Relaxed structures from a DFT study of interstitial N in AlAs (F-43m)

They can include metastable forms and reference structures, such as a clean host or a free molecule. Learned potentials proposed many of the starting structures, and made any amorphous part.

A periodic cell (Al27As27N, charge -3), relaxed in r2SCAN:
55
Lattice="-8.5181 0 8.5181 0 8.5181 8.5181 -8.5181 8.5181 0" pbc="T T T"
Al -2.845 2.84 0.043
Al -5.686 5.678 0.049
Al -2.835 0.048 2.84
Al -0.042 2.838 2.847
Al -8.469 5.68 2.833
Al -5.679 8.475 2.841
As -4.259 4.255 4.261
As -7.113 7.114 4.276
As -9.916 9.919 4.283
Al -5.682 0.049 5.684
Al -8.479 2.842 5.674
Al -5.683 5.68 5.689
Al -0.049 5.678 5.689
Al -2.842 8.479 5.678
Al -11.35 11.345 5.691
Al -8.52 8.501 5.803
As -10.04 6.992 6.999
As -7.016 10.009 7.019
As -7.115 4.275 7.116
As -4.273 7.116 7.116
As -12.758 9.919 7.123
As -9.917 12.754 7.123
Al -8.52 0.009 8.518
Al -5.676 2.838 8.478
Al -2.832 5.678 8.473
Al -8.516 5.798 8.523
Al -11.237 8.502 8.519
Al -5.8 8.501 8.527
Al -8.517 11.224 8.521
As -12.771 12.782 9.764
As -9.923 4.274 9.925
As -12.762 7.113 9.925
As -15.611 9.947 9.946
As -4.278 9.92 9.92
As -7.119 12.755 9.918
As -9.939 15.618 9.94
As -10.019 10.011 10.023
As -6.988 6.985 10.052
Al -8.512 8.501 11.239
Al -11.35 5.681 11.355
Al -5.687 11.345 11.351
Al -11.677 11.682 11.675
Al -13.87 13.878 11.686
As -9.923 7.115 12.765
As -12.779 9.772 12.776
As -7.12 9.921 12.76
As -15.789 12.783 12.788
N -12.775 12.771 12.78
As -9.767 12.787 12.768
As -12.777 15.799 12.78
Al -13.878 11.682 13.88
Al -11.682 13.882 13.875
As -9.947 9.951 15.609
As -15.616 15.618 15.617
As -12.786 12.784 15.791

A periodic cell (Al27As27N, charge -1), relaxed in r2SCAN:
55
Lattice="-8.5181 0 8.5181 0 8.5181 8.5181 -8.5181 8.5181 0" pbc="T T T"
Al -2.709 0.167 2.783
Al -8.507 5.641 2.866
Al -2.853 5.666 2.857
Al -5.701 8.495 2.861
As -4.27 4.243 4.284
As -7.101 7.07 4.295
As -9.881 9.995 4.311
Al -8.477 2.775 5.711
Al -11.174 5.618 5.666
Al -5.684 5.648 5.727
Al -8.504 8.505 5.713
Al -2.858 8.496 5.711
Al -11.406 11.304 5.717
Al -5.7 11.36 5.693
Al -8.608 14.137 5.752
As -12.847 9.778 7.011
As -7.081 4.208 7.143
As -4.268 7.078 7.148
As -7.089 9.932 7.14
As -9.879 7.069 7.156
As -10.042 12.736 7.181
Al -11.382 8.475 8.505
Al -14.154 11.264 8.526
Al -8.553 11.329 8.546
Al -5.709 14.197 8.496
Al -8.46 5.656 8.579
Al -5.678 8.501 8.568
Al -11.454 14.145 8.646
Al -8.575 17.009 8.573
As -12.805 7.073 9.948
As -9.994 9.914 9.943
As -4.257 9.988 9.925
As -7.101 12.758 9.936
As -9.941 4.257 9.95
As -7.081 7.1 9.994
As -15.64 9.907 9.952
As -12.927 12.76 10.041
As -9.939 15.583 9.972
Al -8.546 8.517 11.364
Al -17.023 11.362 11.367
Al -11.409 11.355 11.363
Al -5.695 11.352 11.377
Al -14.315 14.377 11.705
As -12.19 15.362 12.395
As -9.958 7.082 12.803
As -12.804 9.914 12.81
As -7.11 9.927 12.773
As -15.706 12.737 12.844
As -9.847 12.655 12.786
N -13.945 15.453 13.159
Al -5.874 8.335 14.156
As -9.958 9.93 15.644
As -12.77 12.838 15.559
As -15.762 15.575 15.704
Al -11.38 11.408 17.002

A periodic cell (Al27As27N, charge +1), relaxed in r2SCAN:
55
Lattice="-8.5181 0 8.5181 0 8.5181 8.5181 -8.5181 8.5181 0" pbc="T T T"
Al -0.222 0.17 0.185
Al -0.214 2.668 2.618
Al -2.802 5.601 2.855
Al -5.454 8.213 2.991
As -4.272 4.229 4.244
As -10.004 9.874 4.215
As -7.129 7.038 4.253
Al -2.791 2.837 5.624
Al -8.552 8.501 5.636
Al -5.78 11.344 5.597
Al -5.703 5.615 5.672
Al -2.85 8.447 5.67
As -9.943 7.049 7.043
As -12.675 9.892 7.022
As -7.116 4.198 7.103
As -4.296 7.062 7.07
As -7.133 9.908 7.05
As -9.92 12.777 7.074
Al -5.422 2.963 8.346
Al -2.963 11.367 8.446
Al -8.54 5.647 8.492
Al -2.819 5.69 8.476
Al -11.295 8.481 8.492
Al -5.715 8.495 8.478
Al -8.517 11.339 8.486
Al -5.732 14.201 8.503
As -10.026 4.25 9.838
As -12.673 6.986 9.885
As -7.125 7.071 9.896
As -14.82 9.79 9.887
As -9.92 9.918 9.917
As -4.309 9.914 9.901
N -16.608 9.982 9.894
As -7.117 12.761 9.921
As -12.709 12.82 9.957
As -10.011 15.584 9.974
Al -5.748 5.634 11.331
Al -8.513 8.49 11.335
Al -11.314 11.337 11.331
Al -5.699 11.333 11.334
Al -8.549 14.156 11.327
Al -2.952 8.469 11.361
As -15.74 12.669 12.624
As -9.934 7.078 12.757
As -12.756 9.947 12.768
As -7.115 9.923 12.762
As -9.949 12.765 12.782
As -12.882 15.574 12.781
Al -8.504 5.684 14.188
Al -5.72 8.523 14.216
Al -8.539 11.317 14.177
Al -11.416 14.176 14.166
As -12.898 12.781 15.536
As -10.036 9.957 15.561
As -15.678 15.755 15.745

A periodic cell (Al27As27N, charge +1, atomic moments summing to 1.1 μB), relaxed in r2SCAN:
55
Lattice="-8.5181 0 8.5181 0 8.5181 8.5181 -8.5181 8.5181 0" pbc="T T T"
Al -0.216 0.153 0.166
Al -0.192 2.683 2.695
Al -2.788 5.636 2.857
Al -5.429 8.342 2.998
As -4.266 4.262 4.243
As -7.12 7.117 4.224
As -10.017 9.882 4.24
Al -2.798 2.865 5.629
Al -5.686 5.696 5.638
Al -5.741 11.362 5.636
Al -8.546 8.53 5.658
Al -2.81 8.489 5.691
As -12.698 9.937 7.028
As -7.123 4.284 7.058
As -9.952 7.092 7.065
As -4.277 7.102 7.075
As -7.125 9.936 7.071
As -9.922 12.788 7.081
Al -5.423 3.076 8.283
Al -8.538 5.693 8.5
Al -2.822 5.704 8.473
Al -11.31 8.527 8.507
Al -5.706 8.52 8.491
Al -8.515 11.363 8.504
Al -2.946 11.395 8.467
Al -5.732 14.235 8.514
As -14.868 9.766 9.67
As -9.988 4.257 9.86
As -12.688 7.035 9.91
As -7.118 7.101 9.912
As -9.919 9.946 9.934
As -4.303 9.943 9.913
As -7.115 12.792 9.932
N -16.654 9.896 9.994
As -12.722 12.84 9.957
As -10.026 15.603 9.98
Al -5.748 5.653 11.341
Al -11.318 11.366 11.343
Al -5.696 11.365 11.341
Al -8.542 14.198 11.331
Al -8.508 8.519 11.351
Al -2.962 8.486 11.371
As -15.709 12.665 12.649
As -9.917 7.097 12.772
As -12.718 9.977 12.814
As -7.107 9.954 12.773
As -9.949 12.807 12.78
As -12.89 15.597 12.799
Al -5.737 8.536 14.235
Al -8.536 11.359 14.167
Al -17.011 14.191 14.184
Al -11.409 14.209 14.18
As -9.999 10.005 15.591
As -12.874 12.818 15.569
As -15.708 15.735 15.726

A periodic cell (Al27As27N, charge -2, atomic moments summing to 0.5 μB), relaxed in r2SCAN:
55
Lattice="-8.5181 0 8.5181 0 8.5181 8.5181 -8.5181 8.5181 0" pbc="T T T"
Al -2.839 2.832 0.044
Al -5.682 5.693 0.043
Al -2.837 0.045 2.841
Al -0.045 2.83 2.84
Al -8.477 5.694 2.838
Al -5.694 8.473 2.825
As -4.258 4.263 4.262
As -7.11 7.115 4.279
As -9.925 9.924 4.277
Al -5.68 0.045 5.684
Al -8.475 2.833 5.681
Al -5.687 5.676 5.691
Al -0.041 5.691 5.684
Al -2.825 8.474 5.696
Al -11.356 11.346 5.684
Al -8.556 8.481 5.764
As -10.042 6.962 6.994
As -7.114 4.272 7.115
As -4.278 7.115 7.113
As -12.761 9.923 7.114
As -7.086 9.948 7.09
As -9.937 12.783 7.103
Al -8.519 0.004 8.519
Al -5.68 2.831 8.475
Al -2.835 5.693 8.48
Al -8.515 5.781 8.523
Al -11.269 8.482 8.482
Al -8.518 11.352 8.523
Al -5.763 8.479 8.564
As -12.771 12.777 9.757
As -9.922 4.271 9.923
As -12.758 7.115 9.926
As -15.615 9.947 9.941
As -4.273 9.925 9.928
As -7.099 12.784 9.94
As -9.941 15.623 9.943
As -9.95 9.95 9.958
As -6.987 6.958 10.056
Al -11.348 5.676 11.349
Al -8.478 8.48 11.279
Al -5.679 11.346 11.359
Al -11.689 11.718 11.688
Al -13.882 13.892 11.676
As -9.927 7.113 12.761
As -12.777 9.754 12.778
As -7.11 9.926 12.766
As -15.798 12.774 12.786
N -12.778 12.794 12.778
As -9.759 12.778 12.771
As -12.778 15.798 12.779
Al -13.868 11.717 13.865
Al -11.675 13.893 13.88
As -9.941 9.949 15.614
As -15.613 15.62 15.614
As -12.785 12.777 15.799

A periodic cell (Al27As27N, atomic moments summing to 0.5 μB), relaxed in r2SCAN:
55
Lattice="-8.5181 0 8.5181 0 8.5181 8.5181 -8.5181 8.5181 0" pbc="T T T"
Al -8.501 8.514 0.023
Al -2.677 0.14 2.673
Al -8.471 5.644 2.866
Al -2.865 5.66 2.863
Al -5.679 8.501 2.873
Al -8.543 11.334 2.853
As -4.284 4.235 4.278
As -7.085 7.077 4.296
As -9.926 9.941 4.303
Al -8.442 2.766 5.736
Al -5.672 5.655 5.724
Al -8.508 8.492 5.704
Al -2.85 8.505 5.716
Al -11.436 11.287 5.707
Al -5.711 11.345 5.69
Al -11.122 5.518 5.773
Al -8.64 14.134 5.752
As -12.885 9.803 7.031
As -4.265 7.087 7.147
As -7.12 9.936 7.131
As -7.07 4.233 7.155
As -9.887 7.083 7.17
As -10.063 12.719 7.166
Al -11.415 8.486 8.505
Al -5.707 8.496 8.538
Al -8.571 11.335 8.545
Al -5.702 14.193 8.51
Al -8.493 5.643 8.58
Al -14.161 11.338 8.579
Al -11.415 14.182 8.622
As -10.031 9.937 9.936
As -4.285 9.957 9.914
As -7.098 12.746 9.927
As -9.864 15.586 9.928
As -9.963 4.241 9.957
As -12.806 7.072 9.955
As -7.14 7.121 9.967
As -15.612 9.928 9.975
As -12.869 12.88 10.131
Al -8.595 8.531 11.355
Al -5.699 11.341 11.373
Al -11.386 11.375 11.405
Al -5.92 5.838 11.651
As -12.093 15.415 12.557
As -9.973 7.084 12.803
As -12.788 9.929 12.816
As -7.124 9.912 12.755
As -9.806 12.66 12.802
As -15.747 12.714 12.854
N -13.875 15.462 13.024
Al -5.877 8.315 14.097
As -9.937 9.927 15.647
As -12.788 12.798 15.584
As -15.726 15.555 15.664
Al -11.378 11.373 17.015

A periodic cell (Al27As27N, charge +1), relaxed in r2SCAN:
55
Lattice="-8.5181 0 8.5181 0 8.5181 8.5181 -8.5181 8.5181 0" pbc="T T T"
Al -2.84 2.845 0.005
Al -0.192 2.626 2.675
Al -5.68 2.854 2.829
Al -2.855 5.696 2.845
Al -5.681 8.481 2.833
As -4.264 4.279 4.247
As -7.104 7.091 4.253
As -10.002 9.872 4.288
Al -5.648 0.105 5.706
Al -2.808 2.909 5.669
Al -5.678 5.68 5.675
Al -8.531 8.465 5.681
Al -2.813 8.498 5.705
Al -5.496 11.133 5.865
As -9.817 12.868 6.968
As -7.113 4.281 7.088
As -9.971 7.108 7.117
As -4.252 7.09 7.098
As -12.757 10.053 7.118
As -7.135 9.874 7.151
Al -5.695 2.912 8.543
Al -14.206 5.695 8.518
Al -8.523 5.691 8.506
Al -2.841 5.664 8.505
Al -5.653 8.494 8.533
Al -0.035 8.503 8.488
Al -11.374 8.573 8.509
Al -8.52 11.425 8.477
As -9.949 4.289 9.937
As -12.764 7.114 9.917
As -7.162 7.173 9.906
As -15.596 9.888 9.887
As -9.977 10.044 9.895
As -4.258 9.95 9.934
As -7.096 12.797 9.929
As -9.953 15.607 9.915
As -12.906 12.877 10.043
Al -2.861 8.492 11.331
Al -8.561 8.623 11.31
Al -11.401 11.427 11.347
Al -8.527 14.201 11.34
Al -5.858 5.912 11.524
As -9.96 7.178 12.715
As -12.726 9.881 12.745
As -7.106 9.973 12.768
As -15.606 12.055 12.778
As -9.951 12.8 12.766
N -15.606 13.838 12.771
As -12.764 15.69 12.827
Al -8.331 5.921 14.002
Al -8.527 11.379 14.182
Al -11.359 14.209 14.183
As -9.942 9.966 15.61
As -12.77 12.801 15.623
As -15.565 15.698 15.634

A periodic cell (Al27As27N, charge +1), relaxed in r2SCAN:
55
Lattice="-8.5181 0 8.5181 0 8.5181 8.5181 -8.5181 8.5181 0" pbc="T T T"
Al -8.508 11.332 2.843
Al -5.633 2.902 2.947
Al -9.001 5.973 3.114
As -6.457 6.609 3.805
N -8.145 7.154 4.223
As -9.962 9.939 4.224
As -4.033 4.185 4.29
Al -8.657 8.351 5.504
Al -5.483 5.44 5.742
Al -14.165 8.54 5.713
Al -11.231 11.309 5.749
Al -5.743 11.312 5.673
As -7.202 9.873 7.025
As -7.105 4.242 7.085
As -9.956 7.057 7.083
As -4.292 7.115 7.067
As -12.73 9.959 7.129
As -9.89 12.838 7.146
Al -8.512 5.682 8.504
Al -2.906 5.671 8.51
Al -5.749 8.524 8.483
Al -0.027 8.524 8.506
Al -11.211 8.582 8.472
Al -14.211 11.335 8.519
Al -8.533 11.383 8.535
Al -2.875 11.365 8.519
Al -14.151 5.774 8.589
As -9.895 4.219 9.905
As -12.53 7.108 9.853
As -7.105 7.096 9.935
As -15.62 9.899 9.936
As -4.379 10.003 9.9
As -12.814 12.769 9.935
As -10.1 15.707 9.862
As -9.873 9.989 10.006
As -6.994 13.169 10.344
Al -13.979 8.541 11.126
Al -2.956 8.603 11.336
Al -11.218 5.665 11.364
Al -5.694 5.681 11.363
Al -8.453 8.533 11.39
Al -11.412 11.349 11.359
As -9.873 7.12 12.802
As -12.803 9.901 12.783
As -7.071 9.973 12.824
As -15.625 12.77 12.772
As -12.802 15.63 12.781
As -10.094 12.729 12.863
Al -11.343 8.504 14.182
Al -8.548 11.357 14.199
Al -16.978 14.216 14.216
Al -11.485 14.178 14.274
As -9.969 9.946 15.616
As -12.899 12.736 15.666
As -15.591 15.648 15.653

A periodic cell (Al27As27N, charge +1, atomic moments summing to 1.1 μB), relaxed in r2SCAN:
55
Lattice="-8.5181 0 8.5181 0 8.5181 8.5181 -8.5181 8.5181 0" pbc="T T T"
Al -0.205 2.6 2.631
Al -5.674 2.865 2.825
Al -5.684 8.491 2.832
As -4.249 4.284 4.237
As -7.099 7.091 4.25
As -10.005 9.86 4.265
Al -5.645 0.123 5.703
Al -8.525 2.868 5.671
Al -2.799 2.904 5.658
Al -11.358 5.704 5.669
Al -5.674 5.68 5.668
Al -8.524 8.473 5.673
Al -2.815 8.5 5.69
Al -5.498 11.12 5.869
As -9.809 12.874 6.965
As -7.112 4.291 7.091
As -9.964 7.116 7.113
As -4.247 7.085 7.091
As -12.747 10.059 7.12
As -7.118 9.854 7.164
Al -5.692 2.91 8.537
Al -14.199 5.708 8.518
Al -8.521 5.702 8.504
Al -5.643 8.472 8.547
Al -0.025 8.503 8.482
Al -11.362 8.581 8.506
Al -8.509 11.419 8.476
Al -11.356 14.17 8.506
As -9.952 4.284 9.921
As -12.759 7.129 9.911
As -7.162 7.166 9.928
As -15.597 9.893 9.882
As -4.259 9.946 9.931
As -9.974 10.053 9.897
As -7.088 12.804 9.921
As -9.942 15.603 9.915
As -12.886 12.867 10.035
Al -11.366 5.707 11.347
Al -2.871 8.474 11.318
Al -8.551 8.64 11.312
Al -8.521 14.199 11.344
Al -11.39 11.425 11.357
Al -5.809 5.872 11.491
As -9.949 7.181 12.701
As -12.739 9.895 12.748
As -7.099 9.991 12.767
As -9.948 12.808 12.779
N -15.576 13.823 12.756
As -12.775 15.692 12.831
As -15.875 12.039 13.004
Al -8.329 5.922 14.006
As -9.943 9.958 15.607
As -12.782 12.803 15.613
As -15.552 15.703 15.623
Al -11.367 11.361 17.025

A periodic cell (Al27As27N, atomic moments summing to 0.5 μB), relaxed in r2SCAN:
55
Lattice="-8.5181 0 8.5181 0 8.5181 8.5181 -8.5181 8.5181 0" pbc="T T T"
Al -0.225 0.185 0.198
Al -0.202 2.653 2.674
Al -2.795 5.619 2.839
Al -5.468 8.343 2.929
As -4.267 4.246 4.243
As -7.117 7.09 4.21
As -10.022 9.869 4.245
Al -2.805 2.834 5.63
Al -5.705 5.664 5.64
Al -8.544 8.502 5.638
Al -5.736 11.329 5.617
Al -2.823 8.475 5.676
As -12.681 9.903 7.015
As -7.116 4.236 7.061
As -9.939 7.056 7.05
As -4.275 7.07 7.066
As -7.123 9.907 7.065
As -9.925 12.767 7.075
Al -5.478 2.944 8.321
Al -8.539 5.644 8.494
Al -2.837 5.663 8.482
Al -11.315 8.48 8.496
Al -5.699 8.488 8.486
Al -8.515 11.34 8.495
Al -2.919 11.371 8.455
Al -5.721 14.226 8.505
As -14.923 9.74 9.724
As -9.994 4.246 9.871
As -12.678 7.003 9.914
As -7.118 7.066 9.904
As -9.922 9.913 9.919
As -4.29 9.918 9.903
As -12.737 12.783 9.929
As -7.107 12.768 9.922
N -16.733 9.918 9.987
As -10.03 15.574 9.953
Al -5.737 5.608 11.327
Al -8.511 8.488 11.345
Al -11.336 11.326 11.336
Al -5.686 11.34 11.336
Al -8.547 14.181 11.316
Al -2.943 8.457 11.366
As -15.712 12.643 12.643
As -9.92 7.07 12.77
As -12.732 9.925 12.799
As -7.102 9.924 12.764
As -9.946 12.77 12.761
As -12.884 15.56 12.785
Al -8.54 11.325 14.168
Al -17.001 14.174 14.185
Al -11.403 14.171 14.169
Al -14.242 17.023 14.232
As -10.002 9.957 15.569
As -12.874 12.786 15.561
As -15.711 15.723 15.726

A periodic cell (Al27As27N, charge -1), relaxed in r2SCAN:
55
Lattice="-8.5181 0 8.5181 0 8.5181 8.5181 -8.5181 8.5181 0" pbc="T T T"
Al -2.946 3.037 0.125
Al -5.416 2.958 2.618
Al -0.045 2.841 2.819
Al -5.695 8.512 2.834
As -7.118 7.087 4.25
As -9.996 9.904 4.2
As -4.229 4.306 4.271
Al -8.554 8.522 5.642
Al -2.852 2.831 5.65
Al -5.699 5.641 5.653
Al -2.846 8.545 5.712
Al -5.69 11.353 5.678
As -4.256 7.034 7.04
As -7.126 4.256 7.097
As -9.945 7.102 7.088
As -12.785 9.944 7.087
As -7.109 9.909 7.079
As -9.93 12.752 7.078
Al -5.762 8.348 8.415
Al -5.698 2.836 8.506
Al -8.521 5.686 8.517
Al -11.364 8.523 8.511
Al -0.05 8.535 8.52
Al -8.502 11.348 8.515
Al -11.358 14.162 8.501
As -7.141 7.048 9.949
As -12.787 7.107 9.932
As -15.638 9.941 9.937
As -9.931 9.939 9.931
N -4.074 11.094 9.938
As -12.784 12.759 9.932
As -7.091 12.786 9.906
As -9.903 15.543 9.929
As -9.902 4.354 9.959
As -4.636 9.326 10.252
Al -11.327 5.737 11.388
Al -8.446 8.588 11.382
Al -11.353 11.349 11.358
Al -8.501 14.136 11.357
Al -14.217 14.158 11.36
Al -11.347 16.824 11.413
As -7.048 10.086 12.747
As -9.907 7.18 12.795
As -12.789 9.936 12.775
As -15.652 12.754 12.781
As -9.943 12.76 12.796
As -12.811 15.521 12.846
Al -5.713 8.562 14.143
Al -8.53 5.694 14.193
Al -8.565 11.302 14.247
Al -11.366 14.164 14.214
As -12.817 12.815 15.578
As -15.649 15.674 15.595
As -10.067 10.002 15.741
Al -14.228 14.228 16.998

A periodic cell (Al27As27N, charge -1), relaxed in r2SCAN:
55
Lattice="-8.5181 0 8.5181 0 8.5181 8.5181 -8.5181 8.5181 0" pbc="T T T"
Al -8.495 5.684 2.836
Al -2.954 5.786 2.869
Al -0.478 3.088 3.072
As -7.072 7.17 4.167
As -4.3 4.288 4.278
As -10.121 9.919 4.37
Al -8.519 8.518 5.623
Al -8.491 2.837 5.699
Al -5.71 5.701 5.703
Al -0.04 5.726 5.728
Al -2.947 2.865 5.767
As -9.914 7.055 7.05
As -4.223 7.105 7.106
As -12.814 9.89 7.104
As -7.103 9.92 7.064
As -9.946 12.787 7.112
As -7.061 4.175 7.179
Al -8.521 5.635 8.517
Al -11.336 8.476 8.471
Al -5.688 8.491 8.495
Al -8.509 11.342 8.496
Al -2.85 11.338 8.51
Al -16.698 8.595 8.591
Al -11.308 14.217 8.564
Al -14.358 11.006 8.659
N -15.211 9.397 9.386
As -10.125 4.397 9.923
As -12.812 7.126 9.891
As -7.101 7.064 9.925
As -9.918 9.905 9.903
As -4.28 9.925 9.926
As -12.771 12.688 9.854
As -7.086 12.772 9.912
As -9.813 15.713 9.925
As -15.49 10.833 10.853
Al -14.368 8.667 11.016
Al -8.512 8.496 11.347
Al -2.849 8.491 11.327
Al -11.348 11.33 11.338
Al -14.211 14.083 11.293
Al -5.685 11.356 11.356
As -12.752 9.865 12.717
As -12.775 15.538 12.699
As -9.951 7.122 12.794
As -7.088 9.918 12.768
As -9.899 12.744 12.751
As -15.673 12.849 12.854
Al -14.201 11.296 14.104
Al -14.158 16.978 14.141
Al -11.305 8.575 14.238
Al -11.344 14.15 14.152
As -12.776 12.717 15.553
As -15.575 15.586 15.578
As -9.816 9.937 15.731
Al -14.159 14.158 16.988

A periodic cell (Al27As27N, charge -1), relaxed in r2SCAN:
55
Lattice="-8.5181 0 8.5181 0 8.5181 8.5181 -8.5181 8.5181 0" pbc="T T T"
Al -5.676 2.865 2.826
Al -8.592 11.184 2.758
As -4.244 4.279 4.249
As -7.098 7.103 4.248
As -9.988 9.882 4.268
Al -5.644 0.072 5.695
Al -8.523 2.857 5.665
Al -5.668 5.692 5.674
Al -8.529 8.495 5.683
Al -2.814 8.485 5.676
Al -5.635 11.173 5.737
Al -11.286 11.432 5.695
As -7.1 4.276 7.092
As -9.96 7.086 7.104
As -4.26 7.107 7.109
As -12.746 10.029 7.11
As -9.894 12.943 7.051
As -7.119 9.87 7.154
Al -8.547 11.427 8.447
Al -5.68 2.88 8.547
Al -8.511 5.692 8.523
Al -5.679 8.514 8.527
Al -0.009 8.492 8.484
Al -11.359 8.551 8.506
Al -11.403 14.163 8.558
As -9.921 4.247 9.937
As -12.759 7.09 9.909
As -7.128 7.17 9.892
As -15.606 9.886 9.878
As -9.965 10.022 9.902
As -4.256 9.963 9.921
As -7.099 12.799 9.916
As -9.959 15.631 9.929
As -12.902 12.861 10.053
Al -14.185 8.5 11.335
Al -2.85 8.528 11.349
Al -8.545 8.578 11.31
Al -8.526 14.213 11.336
Al -11.333 5.689 11.351
Al -11.401 11.396 11.351
Al -5.791 5.888 11.468
As -9.932 7.14 12.735
N -15.494 13.941 12.705
As -12.732 9.883 12.762
As -7.101 9.968 12.763
As -9.95 12.8 12.766
As -12.742 15.709 12.793
As -15.978 12.171 13.11
Al -8.268 5.814 13.952
Al -11.388 14.212 14.175
As -9.94 9.947 15.604
As -12.812 12.764 15.575
As -15.583 15.673 15.606
Al -11.363 11.38 17.011
Al -14.206 14.211 17.002

A periodic cell (Al27As27N, atomic moments summing to 0.5 μB), relaxed in r2SCAN:
55
Lattice="-8.5181 0 8.5181 0 8.5181 8.5181 -8.5181 8.5181 0" pbc="T T T"
Al -0.172 2.636 2.703
Al -5.673 2.854 2.821
Al -5.682 8.501 2.832
As -4.247 4.276 4.237
As -7.097 7.088 4.25
As -10.007 9.844 4.258
Al -5.638 0.109 5.706
Al -8.524 2.862 5.671
Al -2.783 2.892 5.659
Al -5.668 5.678 5.672
Al -8.527 8.476 5.678
Al -5.564 11.141 5.829
As -9.804 12.884 6.958
As -7.108 4.283 7.097
As -9.966 7.1 7.113
As -4.243 7.087 7.097
As -12.746 10.059 7.123
As -7.106 9.835 7.162
Al -8.519 5.697 8.52
Al -5.66 8.47 8.544
Al -11.363 8.571 8.509
Al -8.506 11.405 8.453
Al -11.349 14.161 8.504
Al -5.688 2.903 8.559
As -9.949 4.273 9.931
As -12.769 7.118 9.911
As -7.147 7.159 9.922
As -15.611 9.899 9.896
As -4.256 9.941 9.923
As -9.972 10.051 9.894
As -7.089 12.796 9.914
As -9.944 15.608 9.914
As -12.889 12.881 10.044
Al -11.357 5.708 11.35
Al -2.869 8.479 11.33
Al -8.554 8.617 11.303
Al -8.521 14.198 11.339
Al -11.404 11.416 11.355
Al -5.84 5.887 11.523
As -9.956 7.184 12.714
As -12.742 9.894 12.761
As -7.101 9.977 12.765
As -9.95 12.803 12.775
N -15.573 13.877 12.769
As -12.768 15.694 12.819
As -15.8 12.074 12.942
Al -8.306 5.93 13.981
Al -11.341 8.506 14.199
Al -11.376 14.216 14.184
As -9.947 9.958 15.609
As -12.8 12.791 15.602
As -15.57 15.718 15.627
Al -8.536 8.517 17.013
Al -11.371 11.373 17.022
Al -14.211 14.228 17.016

A periodic cell (Al64As64N, charge -3), relaxed in r2SCAN:
129
Lattice="-11.3574 0 11.3574 0 11.3574 11.3574 -11.3574 11.3574 0" pbc="T T T"
Al -5.676 5.668 0.047
Al -8.531 8.521 0.05
Al -14.199 11.356 2.842
As -4.258 4.256 4.257
As -7.097 7.098 4.256
As -9.939 9.939 4.257
As -12.777 12.779 4.266
Al -5.669 0.047 5.67
Al -5.678 5.676 5.679
Al -0.047 5.667 5.676
Al -14.146 8.522 5.666
Al -8.519 8.516 5.678
Al -11.356 11.357 5.694
Al -8.524 14.147 5.673
Al -14.196 14.197 5.697
As -7.098 4.254 7.099
As -9.941 7.098 7.1
As -4.256 7.099 7.097
As -7.098 9.937 7.098
As -12.771 9.956 7.105
As -15.594 12.78 7.109
As -9.958 12.771 7.11
As -12.781 15.593 7.114
Al -8.527 0.047 8.528
Al -14.15 5.669 8.521
Al -8.518 5.675 8.519
Al -11.367 8.517 8.522
Al -5.678 8.516 8.52
Al -0.05 8.521 8.532
Al -8.52 11.362 8.521
Al -5.673 14.147 8.524
Al -17.033 14.186 8.523
Al -14.193 17.029 8.522
Al -14.241 11.305 8.57
Al -11.317 14.23 8.579
As -15.728 9.828 9.826
As -9.841 15.712 9.841
As -9.94 4.257 9.94
As -7.1 7.098 9.941
As -9.938 9.936 9.939
As -4.257 9.939 9.941
As -12.78 12.764 9.93
As -15.61 15.606 9.945
As -12.775 7.106 9.958
As -18.446 12.78 9.96
As -7.109 12.771 9.959
As -12.785 18.441 9.961
Al -14.242 8.573 11.312
Al -16.985 11.305 11.314
Al -8.58 14.23 11.318
Al -11.317 16.976 11.317
Al -11.355 -0.002 11.355
Al -11.359 5.693 11.359
Al -8.521 8.517 11.368
Al -11.367 11.358 11.369
Al -5.694 11.357 11.358
Al -19.857 14.197 11.359
Al -14.184 14.175 11.371
Al -17.033 17.029 11.362
Al -14.197 19.858 11.359
As -12.778 4.262 12.777
As -15.596 7.105 12.779
As -9.957 7.105 12.776
As -12.775 9.923 12.78
As -18.45 9.955 12.783
As -7.103 9.955 12.773
As -21.289 12.78 12.777
As -15.625 12.765 12.774
As -9.929 12.764 12.784
As -4.264 12.779 12.777
As -18.441 15.592 12.775
As -12.777 15.619 12.777
As -7.114 15.593 12.78
As -15.594 18.44 12.771
As -9.961 18.441 12.785
As -12.777 21.292 12.777
Al -5.665 8.52 14.148
Al -14.196 5.693 14.196
Al -8.521 5.667 14.15
Al -17.032 8.518 14.187
Al -11.309 8.57 14.246
Al -8.568 11.303 14.245
Al -19.861 11.357 14.197
Al -14.185 11.358 14.187
Al -22.709 14.201 14.203
Al -16.975 14.23 14.238
Al -11.369 14.176 14.185
Al -5.696 14.197 14.195
Al -14.237 16.975 14.239
Al -8.521 17.029 14.193
Al -11.358 19.859 14.196
As -18.452 18.456 15.431
As -12.779 7.104 15.598
As -15.616 9.936 15.616
As -18.445 12.771 15.596
As -12.771 12.764 15.626
As -7.107 12.78 15.594
As -21.29 15.619 15.622
As -9.942 15.606 15.612
As -12.769 18.442 15.593
As -15.616 21.294 15.616
As -9.823 9.823 15.733
As -15.713 15.712 15.715
Al -14.187 8.518 17.033
Al -11.311 11.303 16.987
Al -17.034 11.362 17.034
Al -14.235 14.23 16.975
Al -8.521 14.185 17.033
Al -11.362 17.029 17.033
Al -17.36 17.362 17.36
Al -19.549 19.55 17.363
As -15.595 12.772 18.444
As -9.96 12.78 18.447
As -12.774 15.593 18.442
As -12.783 9.955 18.451
As -18.456 15.434 18.456
As -21.48 18.455 18.46
N -18.455 18.452 18.457
As -15.432 18.458 18.452
As -18.455 21.482 18.456
Al -19.551 17.362 19.552
Al -17.362 19.552 19.55
Al -14.198 11.357 19.861
Al -11.359 14.197 19.859
As -12.777 12.779 21.29
As -15.623 15.621 21.289
As -21.296 21.295 21.296
As -18.46 18.457 21.481
Al -14.203 14.202 22.708
